Relaxed structures: Cd2TeSe

A uniaxial stress strained Cd2TeSe along [010]. Positive strain is tensile. Indices refer to the conventional cell of the ordered crystal (Cm). On the hexagonal axes of the simpler crystal in which Te and Se aren't told apart, [010] is of the type <11-20>. The atoms and the rest of the lattice relaxed, so that the only stress is the imposed one.

Cd2TeSe (Cm), relaxed in vdW-DF-cx (SIESTA):
{"group": "Cm", "cell": {"a": 16.376, "b": 4.48, "c": 7.662, "beta": 117.73}, "sites": [["Cd", "2a", 0.0095, 0, 0.3313], ["Cd", "2a", 0.2481, 0, 0.9017], ["Cd", "2a", 0.2512, 0.5, 0.4213], ["Cd", "2a", 0.4905, 0, 0.8464], ["Se", "2a", 0.0669, 0.5, 0.2368], ["Se", "2a", 0.3073, 0, 0.6353], ["Te", "2a", 0.056, 0, 0.7319], ["Te", "2a", 0.3165, 0.5, 0.1415]]}

Cd2TeSe (Cm), -3% uniaxial strain along [010], relaxed in r2SCAN (VASP):
{"group": "Cm", "cell": {"a": 16.726, "b": 4.366, "c": 7.86, "beta": 117.95}, "sites": [["Cd", "2a", 0.0071, 0, 0.3259], ["Cd", "2a", 0.2483, 0, 0.9063], ["Cd", "2a", 0.249, 0.5, 0.424], ["Cd", "2a", 0.4906, 0, 0.8391], ["Se", "2a", 0.0667, 0.5, 0.2253], ["Se", "2a", 0.3088, 0, 0.6477], ["Te", "2a", 0.0586, 0, 0.7225], ["Te", "2a", 0.3168, 0.5, 0.1551]]}

Cd2TeSe (Cm), -3% uniaxial strain along [010], relaxed in PBE (GPAW):
{"group": "Cm", "cell": {"a": 16.843, "b": 4.392, "c": 7.911, "beta": 117.99}, "sites": [["Cd", "2a", 0.0063, 0, 0.3257], ["Cd", "2a", 0.2487, 0, 0.9068], ["Cd", "2a", 0.2487, 0.5, 0.4239], ["Cd", "2a", 0.4915, 0, 0.8385], ["Se", "2a", 0.0662, 0.5, 0.2252], ["Se", "2a", 0.3093, 0, 0.6483], ["Te", "2a", 0.0592, 0, 0.7226], ["Te", "2a", 0.3163, 0.5, 0.1549]]}

Cd2TeSe (Cm), -3% uniaxial strain along [010], relaxed in vdW-DF-cx (SIESTA):
{"group": "Cm", "cell": {"a": 16.527, "b": 4.346, "c": 7.797, "beta": 118.06}, "sites": [["Cd", "2a", 0.0074, 0, 0.324], ["Cd", "2a", 0.248, 0, 0.9064], ["Cd", "2a", 0.2501, 0.5, 0.4263], ["Cd", "2a", 0.491, 0, 0.8407], ["Se", "2a", 0.0672, 0.5, 0.2259], ["Se", "2a", 0.3086, 0, 0.6478], ["Te", "2a", 0.0574, 0, 0.7205], ["Te", "2a", 0.3163, 0.5, 0.1544]]}

Cd2TeSe (Cm), -1.5% uniaxial strain along [010], relaxed in r2SCAN (VASP):
{"group": "Cm", "cell": {"a": 16.661, "b": 4.433, "c": 7.805, "beta": 117.87}, "sites": [["Cd", "2a", 0.0078, 0, 0.3272], ["Cd", "2a", 0.2488, 0, 0.9064], ["Cd", "2a", 0.2492, 0.5, 0.4237], ["Cd", "2a", 0.4907, 0, 0.8395], ["Se", "2a", 0.0663, 0.5, 0.2282], ["Se", "2a", 0.3083, 0, 0.6437], ["Te", "2a", 0.0583, 0, 0.7259], ["Te", "2a", 0.3166, 0.5, 0.1513]]}

Cd2TeSe (Cm), -1.5% uniaxial strain along [010], relaxed in PBE (GPAW):
{"group": "Cm", "cell": {"a": 16.78, "b": 4.46, "c": 7.859, "beta": 117.91}, "sites": [["Cd", "2a", 0.0068, 0, 0.3268], ["Cd", "2a", 0.2488, 0.5, 0.4237], ["Cd", "2a", 0.2493, 0, 0.9069], ["Cd", "2a", 0.4917, 0, 0.839], ["Se", "2a", 0.0657, 0.5, 0.228], ["Se", "2a", 0.3089, 0, 0.6445], ["Te", "2a", 0.0589, 0, 0.7257], ["Te", "2a", 0.3159, 0.5, 0.1513]]}

Cd2TeSe (Cm), -1.5% uniaxial strain along [010], relaxed in vdW-DF-cx (SIESTA):
{"group": "Cm", "cell": {"a": 16.452, "b": 4.413, "c": 7.731, "beta": 117.9}, "sites": [["Cd", "2a", 0.0092, 0.5, 0.1557], ["Cd", "2a", 0.2491, 0, 0.5765], ["Cd", "2a", 0.2523, 0.5, 0.0966], ["Cd", "2a", 0.4914, 0.5, 0.672], ["Se", "2a", 0.1921, 0.5, 0.3586], ["Se", "2a", 0.4328, 0, 0.7681], ["Te", "2a", 0.1836, 0, 0.8526], ["Te", "2a", 0.4436, 0.5, 0.2738]]}

Cd2TeSe (Cm), +1.5% uniaxial strain along [010], relaxed in r2SCAN (VASP):
{"group": "Cm", "cell": {"a": 16.525, "b": 4.568, "c": 7.691, "beta": 117.71}, "sites": [["Cd", "2a", 0.0091, 0, 0.3306], ["Cd", "2a", 0.2495, 0.5, 0.4221], ["Cd", "2a", 0.2499, 0, 0.9057], ["Cd", "2a", 0.491, 0, 0.8411], ["Se", "2a", 0.0654, 0.5, 0.2351], ["Se", "2a", 0.3074, 0, 0.6348], ["Te", "2a", 0.0578, 0, 0.7338], ["Te", "2a", 0.3161, 0.5, 0.1429]]}

Cd2TeSe (Cm), +1.5% uniaxial strain along [010], relaxed in PBE (GPAW):
{"group": "Cm", "cell": {"a": 16.646, "b": 4.596, "c": 7.751, "beta": 117.74}, "sites": [["Cd", "2a", 0.0078, 0, 0.6857], ["Cd", "2a", 0.249, 0.5, 0.0758], ["Cd", "2a", 0.2504, 0, 0.5944], ["Cd", "2a", 0.4921, 0, 0.1438], ["Se", "2a", 0.0648, 0.5, 0.8954], ["Se", "2a", 0.3081, 0, 0.9798], ["Te", "2a", 0.0584, 0, 0.3837], ["Te", "2a", 0.3154, 0.5, 0.4873]]}

Cd2TeSe (Cm), +1.5% uniaxial strain along [010], relaxed in vdW-DF-cx (SIESTA):
{"group": "Cm", "cell": {"a": 16.319, "b": 4.547, "c": 7.583, "beta": 117.68}, "sites": [["Cd", "2a", 0.0106, 0, 0.3357], ["Cd", "2a", 0.2483, 0, 0.899], ["Cd", "2a", 0.2513, 0.5, 0.4174], ["Cd", "2a", 0.4898, 0, 0.8486], ["Se", "2a", 0.0667, 0.5, 0.2431], ["Se", "2a", 0.3065, 0, 0.6277], ["Te", "2a", 0.0558, 0, 0.7393], ["Te", "2a", 0.3169, 0.5, 0.1351]]}

Cd2TeSe (Cm), +3% uniaxial strain along [010], relaxed in r2SCAN (VASP):
{"group": "Cm", "cell": {"a": 16.452, "b": 4.636, "c": 7.631, "beta": 117.63}, "sites": [["Cd", "2a", 0.0097, 0, 0.3327], ["Cd", "2a", 0.2496, 0.5, 0.4208], ["Cd", "2a", 0.2504, 0, 0.905], ["Cd", "2a", 0.491, 0, 0.8421], ["Se", "2a", 0.0649, 0.5, 0.2388], ["Se", "2a", 0.3069, 0, 0.6299], ["Te", "2a", 0.0575, 0, 0.7383], ["Te", "2a", 0.3159, 0.5, 0.1383]]}

Cd2TeSe (Cm), +3% uniaxial strain along [010], relaxed in PBE (GPAW):
{"group": "Cm", "cell": {"a": 16.574, "b": 4.664, "c": 7.696, "beta": 117.64}, "sites": [["Cd", "2a", 0.0084, 0, 0.6848], ["Cd", "2a", 0.2491, 0.5, 0.0771], ["Cd", "2a", 0.2509, 0, 0.5961], ["Cd", "2a", 0.4922, 0, 0.143], ["Se", "2a", 0.0644, 0.5, 0.8911], ["Se", "2a", 0.3077, 0, 0.9834], ["Te", "2a", 0.0582, 0, 0.3792], ["Te", "2a", 0.3151, 0.5, 0.4912]]}

Cd2TeSe (Cm), +3% uniaxial strain along [010], relaxed in vdW-DF-cx (SIESTA):
{"group": "Cm", "cell": {"a": 16.194, "b": 4.615, "c": 7.491, "beta": 117.28}, "sites": [["Cd", "2a", 0.0116, 0, 0.6793], ["Cd", "2a", 0.2492, 0, 0.605], ["Cd", "2a", 0.2503, 0.5, 0.0908], ["Cd", "2a", 0.489, 0, 0.1256], ["Se", "2a", 0.066, 0.5, 0.8802], ["Se", "2a", 0.306, 0, 0.9952], ["Te", "2a", 0.0568, 0, 0.3617], ["Te", "2a", 0.3172, 0.5, 0.5082]]}

Cd2TeSe (Cm), +3% uniaxial strain along [010], other dimensions held, relaxed in r2SCAN (VASP):
{"group": "Cm", "cell": {"a": 16.595, "b": 4.636, "c": 7.749, "beta": 117.79}, "sites": [["Cd", "2a", 0.0088, 0, 0.3307], ["Cd", "2a", 0.2494, 0.5, 0.4226], ["Cd", "2a", 0.2507, 0, 0.906], ["Cd", "2a", 0.492, 0, 0.8414], ["Se", "2a", 0.0647, 0.5, 0.2355], ["Se", "2a", 0.3075, 0, 0.6342], ["Te", "2a", 0.0578, 0, 0.7342], ["Te", "2a", 0.3152, 0.5, 0.1414]]}

Cd2TeSe (Cm), +3% uniaxial strain along [010], other dimensions held, relaxed in PBE (GPAW):
{"group": "Cm", "cell": {"a": 16.715, "b": 4.664, "c": 7.806, "beta": 117.84}, "sites": [["Cd", "2a", 0.0077, 0, 0.3305], ["Cd", "2a", 0.249, 0.5, 0.4222], ["Cd", "2a", 0.2511, 0, 0.9064], ["Cd", "2a", 0.4929, 0, 0.841], ["Se", "2a", 0.0642, 0.5, 0.2349], ["Se", "2a", 0.3081, 0, 0.6355], ["Te", "2a", 0.0584, 0, 0.7338], ["Te", "2a", 0.3147, 0.5, 0.1416]]}

Cd2TeSe (Cm), +3% uniaxial strain along [010], other dimensions held, relaxed in vdW-DF-cx (SIESTA):
{"group": "Cm", "cell": {"a": 16.376, "b": 4.615, "c": 7.661, "beta": 117.73}, "sites": [["Cd", "2a", 0.0082, 0.5, 0.1517], ["Cd", "2a", 0.249, 0, 0.5799], ["Cd", "2a", 0.2504, 0.5, 0.0994], ["Cd", "2a", 0.4904, 0.5, 0.666], ["Se", "2a", 0.1929, 0.5, 0.3713], ["Se", "2a", 0.4345, 0, 0.7582], ["Te", "2a", 0.1848, 0, 0.865], ["Te", "2a", 0.4439, 0.5, 0.2624]]}
